Relaxed structures: InGaSSe

Sheets with different numbers of (0001) layers were taken from layered InGaSSe, stacked as in the bulk. Indices refer to the conventional cell of the ordered crystal (R3m). Each sheet stands free in vacuum, and its atoms and in-plane lattice relaxed.

A sheet of InGaSSe (R3m), 4 layers, relaxed in PBE+D3(BJ) (GPAW):
16
Lattice="3.8197 0 0 -1.9099 3.308 0 0 0 42.0009" pbc="T T F"
S 0 0 6.498
In 0 2.205 7.716
Ga 0 2.205 10.337
Se 0 0 11.509
S 0 2.205 14.508
In 1.91 1.103 15.722
Ga 1.91 1.103 18.341
Se 0 2.205 19.512
S 1.91 1.103 22.503
In 0 0 23.717
Ga 0 0 26.336
Se 1.91 1.103 27.507
S 0 0 30.505
In 0 2.205 31.72
Ga 0 2.205 34.341
Se 0 0 35.516
